Trigonal In7AlN3Sb5 from first principles

In7AlN3Sb5 was built from In7AlAs3Sb5 (Cm; itself made from InSb by substitution) by replacing As by N.

We optimised the atoms and lattice with plane-wave PBEsol in VASP, keeping the symmetry. For comparison we relaxed it with the machine-learned potential PET-OMat-S.

Computing times, on virtual CPUs of a shared server
Method | k-points | One run
PBEsol (VASP) | 10×10×1 | 6 min on 4 CPUs
PET-OMat-S | n/a | under 1 s on 1 CPU
One run is the wall time to compute the 16-atom cell from scratch, at fixed geometry with those k-points, plus any analysis of its bands, orbitals and charges, which differs between methods.

An atom moved by 1.0 Å as the cell relaxed, so its bonds may not be those that it was built with. A machine-learned potential finds that this structure, once disturbed, distorts and gains at least 169 meV per atom. The density of states is a broadened average over interpolated bands, and can be 20% or more from the value at the Fermi level itself.

The crystal is trigonal, P3m1 (No. 156), with a = 4.168 Å, c = 27.628 Å. Its sites are Al 1c (2/3, 1/3, 0.7384); N 1c (2/3, 1/3, 0.4321), 1c (2/3, 1/3, 0.6727), 1b (1/3, 2/3, 0.7484); In 1b (1/3, 2/3, 0.1202), 1c (2/3, 1/3, 0.9737), 1b (1/3, 2/3, 0.4181), 1c (2/3, 1/3, 0.2671), 1b (1/3, 2/3, 0.6630), 1c (2/3, 1/3, 0.5100), 1b (1/3, 2/3, 0.8262); Sb 1b (1/3, 2/3, 0.0194), 1c (2/3, 1/3, 0.1657), 1b (1/3, 2/3, 0.3131), 1b (1/3, 2/3, 0.5588), 1c (2/3, 1/3, 0.8730).

Property | Method and value
Formation energy (eV/atom) | PBEsol gives 0.209, PET-OMat-S gives 0.205
Volume per atom (Å³) | PBEsol gives 25.98, PET-OMat-S gives 27.35
Density of states within 0.4 eV of E_F (states/eV per atom) | PBEsol gives 0.24

It has no band gap in PBEsol.

At 0 K, PET-OMat-S finds it unstable, with imaginary vibration at the zone centre (down to 208i cm⁻¹). In PBEsol it is unstable against its elements.